Relaxed structures: Ti4Si3Ge

The amount of As in Ti4Si3Ge was varied, by putting it in place of one Si atom (site 1 of 3) in cells of 32 and 16 atoms. In each cell the atoms and the lattice relaxed.

Ti4Si3Ge (P2/m), relaxed in r2SCAN:
{"group": "P2/m", "cell": {"a": 4.305, "b": 3.644, "c": 7.576, "beta": 93.45}, "sites": [["Ge", "1h", 0.5, 0.5, 0.5], ["Si", "1a", 0, 0, 0], ["Si", "1c", 0, 0, 0.5], ["Si", "1e", 0.5, 0.5, 0], ["Ti", "2m", 0.4972, 0, 0.7566], ["Ti", "2n", 0.0019, 0.5, 0.2469]]}

Ti4Si3Ge (P2/m), relaxed in HSEsol:
{"group": "P2/m", "cell": {"a": 4.276, "b": 3.597, "c": 7.514, "beta": 93.65}, "sites": [["Ge", "1h", 0.5, 0.5, 0.5], ["Si", "1a", 0, 0, 0], ["Si", "1c", 0, 0, 0.5], ["Si", "1e", 0.5, 0.5, 0], ["Ti", "2m", 0.4965, 0, 0.7567], ["Ti", "2n", 0.0024, 0.5, 0.2472]]}

Ti4Si3Ge (P2/m), relaxed in HSE06:
{"group": "P2/m", "cell": {"a": 4.322, "b": 3.62, "c": 7.56, "beta": 93.49}, "sites": [["Ge", "1h", 0.5, 0.5, 0.5], ["Si", "1a", 0, 0, 0], ["Si", "1c", 0, 0, 0.5], ["Si", "1e", 0.5, 0.5, 0], ["Ti", "2m", 0.4954, 0, 0.7572], ["Ti", "2n", 0.0034, 0.5, 0.2469]]}

As substituting for Si (site 1 of 3) in Ti4Si3Ge (P2/m), 8.33% As, relaxed in r2SCAN (doubtful: the cells may differ in a second way, such as a distortion that only some of them made, so their differences needn't come from the stated change):
{"group": "C2/m", "cell": {"a": 9.18, "b": 14.775, "c": 8.038, "beta": 116.65}, "sites": [["As", "2d", 0, 0.5, 0.5], ["Ge", "8j", 0.1977, 0.1219, 0.4797], ["Si", "2c", 0, 0, 0.5], ["Si", "4e", 0.25, 0.25, 0], ["Si", "4g", 0, 0.141, 0], ["Si", "4g", 0, 0.3809, 0], ["Si", "4h", 0, 0.2383, 0.5], ["Si", "4i", 0.1895, 0.5, 0.9741], ["Ti", "4i", 0.1192, 0, 0.2128], ["Ti", "4i", 0.1296, 0.5, 0.2694], ["Ti", "8j", 0.1262, 0.261, 0.2567], ["Ti", "8j", 0.1319, 0.3686, 0.7385], ["Ti", "8j", 0.1361, 0.116, 0.7797]]}

As substituting for Si (site 1 of 3) in Ti4Si3Ge (P2/m), 8.33% As, relaxed in PBEsol (doubtful: it relaxed to a cell whose proportions differ from the given one's by over 8%):
{"group": "C2/m", "cell": {"a": 8.701, "b": 14.463, "c": 8.36, "beta": 116.72}, "sites": [["As", "2a", 0, 0, 0], ["Ge", "8j", 0.2303, 0.373, 0.9954], ["Si", "2b", 0, 0.5, 0], ["Si", "4f", 0.25, 0.25, 0.5], ["Si", "4g", 0, 0.2516, 0], ["Si", "4h", 0, 0.1226, 0.5], ["Si", "4h", 0, 0.3736, 0.5], ["Si", "4i", 0.2367, 0, 0.4939], ["Ti", "4i", 0.1183, 0.5, 0.7409], ["Ti", "4i", 0.1253, 0, 0.7499], ["Ti", "8j", 0.1196, 0.248, 0.7428], ["Ti", "8j", 0.128, 0.1262, 0.2494], ["Ti", "8j", 0.1298, 0.376, 0.2595]]}

As substituting for Si (site 1 of 3) in Ti4Si3Ge (P2/m), 8.33% As, relaxed in HSEsol (doubtful: the cells may differ in a second way, such as a distortion that only some of them made, so their differences needn't come from the stated change):
{"group": "C2/m", "cell": {"a": 8.945, "b": 14.427, "c": 8.22, "beta": 117.62}, "sites": [["As", "2d", 0, 0.5, 0.5], ["Ge", "8j", 0.2118, 0.1237, 0.4881], ["Si", "2c", 0, 0, 0.5], ["Si", "4e", 0.25, 0.25, 0], ["Si", "4g", 0, 0.1341, 0], ["Si", "4g", 0, 0.378, 0], ["Si", "4h", 0, 0.2429, 0.5], ["Si", "4i", 0.2056, 0.5, 0.9822], ["Ti", "4i", 0.1174, 0, 0.2267], ["Ti", "4i", 0.1278, 0.5, 0.2579], ["Ti", "8j", 0.1219, 0.2559, 0.2499], ["Ti", "8j", 0.1299, 0.3716, 0.743], ["Ti", "8j", 0.1344, 0.1204, 0.7697]]}

As substituting for Si (site 1 of 3) in Ti4Si3Ge (P2/m), 8.33% As, relaxed in HSE06 (doubtful: the cells may differ in a second way, such as a distortion that only some of them made, so their differences needn't come from the stated change):
{"group": "C2/m", "cell": {"a": 9.058, "b": 14.528, "c": 8.28, "beta": 117.9}, "sites": [["As", "2d", 0, 0.5, 0.5], ["Ge", "8j", 0.2106, 0.1236, 0.4879], ["Si", "2c", 0, 0, 0.5], ["Si", "4e", 0.25, 0.25, 0], ["Si", "4g", 0, 0.1344, 0], ["Si", "4g", 0, 0.3783, 0], ["Si", "4h", 0, 0.2424, 0.5], ["Si", "4i", 0.2032, 0.5, 0.9817], ["Ti", "4i", 0.1178, 0, 0.2258], ["Ti", "4i", 0.1281, 0.5, 0.2586], ["Ti", "8j", 0.1222, 0.2561, 0.2498], ["Ti", "8j", 0.1297, 0.3713, 0.7429], ["Ti", "8j", 0.1345, 0.1201, 0.7706]]}

As substituting for Si (site 1 of 3) in Ti4Si3Ge (P2/m), 16.7% As, relaxed in r2SCAN:
{"group": "C2/m", "cell": {"a": 9.035, "b": 7.257, "c": 8.686, "beta": 121.31}, "sites": [["As", "2b", 0, 0.5, 0], ["Ge", "4e", 0.25, 0.25, 0], ["Si", "2a", 0, 0, 0], ["Si", "4h", 0, 0.2497, 0.5], ["Si", "4i", 0.2488, 0, 0.5002], ["Ti", "4i", 0.1185, 0, 0.7432], ["Ti", "4i", 0.1246, 0.5, 0.7425], ["Ti", "8j", 0.1272, 0.2505, 0.2546]]}

As substituting for Si (site 1 of 3) in Ti4Si3Ge (P2/m), 16.7% As, relaxed in PBEsol:
{"group": "C2/m", "cell": {"a": 8.842, "b": 7.199, "c": 8.651, "beta": 120.65}, "sites": [["As", "2d", 0, 0.5, 0.5], ["Ge", "4f", 0.25, 0.25, 0.5], ["Si", "2c", 0, 0, 0.5], ["Si", "4g", 0, 0.25, 0], ["Si", "4i", 0.2499, 0, 0.0001], ["Ti", "4i", 0.1175, 0, 0.2427], ["Ti", "4i", 0.1251, 0.5, 0.2426], ["Ti", "8j", 0.127, 0.2511, 0.754]]}

As substituting for Si (site 1 of 3) in Ti4Si3Ge (P2/m), 16.7% As, relaxed in HSEsol:
{"group": "C2/m", "cell": {"a": 8.941, "b": 7.164, "c": 8.611, "beta": 121.27}, "sites": [["As", "2b", 0, 0.5, 0], ["Ge", "4e", 0.25, 0.25, 0], ["Si", "2a", 0, 0, 0], ["Si", "4h", 0, 0.25, 0.5], ["Si", "4i", 0.2499, 0, 0.5001], ["Ti", "4i", 0.1187, 0, 0.7432], ["Ti", "4i", 0.1244, 0.5, 0.7431], ["Ti", "8j", 0.1271, 0.2507, 0.2542]]}

As substituting for Si (site 1 of 3) in Ti4Si3Ge (P2/m), 16.7% As, relaxed in HSE06:
{"group": "C2/m", "cell": {"a": 9.087, "b": 7.229, "c": 8.655, "beta": 121.65}, "sites": [["As", "2d", 0, 0.5, 0.5], ["Ge", "4f", 0.25, 0.25, 0.5], ["Si", "2c", 0, 0, 0.5], ["Si", "4g", 0, 0.2501, 0], ["Si", "4i", 0.2492, 0.5, 0.9999], ["Ti", "4i", 0.1188, 0, 0.2432], ["Ti", "4i", 0.1244, 0.5, 0.2435], ["Ti", "8j", 0.1271, 0.2505, 0.7541]]}
